Crystal record: InPbS2 (P4/mmm)

The starting structure is that of InS (Pnma), with 1/2 of the In replaced by Pb in one ordered arrangement.

How was it computed?
PBEsol: plane-wave DFT (GPAW), gave the structure
MACE-MPA-0: machine-learned potential, relaxed for itself
r2SCAN: meta-GGA DFT (VASP), relaxed for itself
AM05: plane-wave DFT (VASP), relaxed for itself

Computing times, on virtual CPUs of a shared server
Method | k-points | One run
PBEsol (GPAW) | 9×9×7 | 2.6 min on 2 CPUs
AM05 (VASP) | 9×9×7 | not given
r2SCAN (VASP) | 9×9×7 | not given
MACE-MPA-0 | n/a | under 1 s on 1 CPU
One run is the wall time to compute the 4-atom cell from scratch, at fixed geometry with those k-points, plus any analysis of its bands, orbitals and charges, which differs between methods.

A machine-learned potential finds that this structure, once disturbed, distorts and gains at least 30 meV per atom. The density of states is a broadened average over interpolated bands, and can be 20% or more from the value at the Fermi level itself. The formation energy's elemental references include the S8 molecule. The Fermi velocity is from interpolated bands, which at times puts it 10 to 20% too low.

Where are the atoms?
{"space_group": "P4/mmm (No. 123)", "abc_angstrom": [4.067, 4.067, 5.771], "angles": [90, 90, 90], "sites": [["S", "1b", 0, 0, 0.5], ["S", "1c", 0.5, 0.5, 0], ["In", "1a", 0, 0, 0], ["Pb", "1d", 0.5, 0.5, 0.5]]}

What does the calculation predict?
Property | PBEsol | MACE-MPA-0 | r2SCAN | AM05
Formation energy (eV/atom) | −0.478 | −0.439 | n/a | −0.398
Volume per atom (Å³) | 23.86 | 25.16 | 24.73 | 24.16
Bulk modulus (GPa) | n/a | 54 | n/a | n/a
Density of states at E_F (states/eV per atom) | 0.29 | n/a | 0.27 | 0.29
Mean Fermi velocity (10⁵ m/s) | 6.3 | n/a | 6.6 | 6.2

It has no band gap in PBEsol, and the states at the Fermi level are mainly S p and In s.

What is known of its stability?
At 0 K, MACE-MPA-0 finds it unstable, with imaginary vibration in a supercell of 32 atoms (down to 154i cm⁻¹).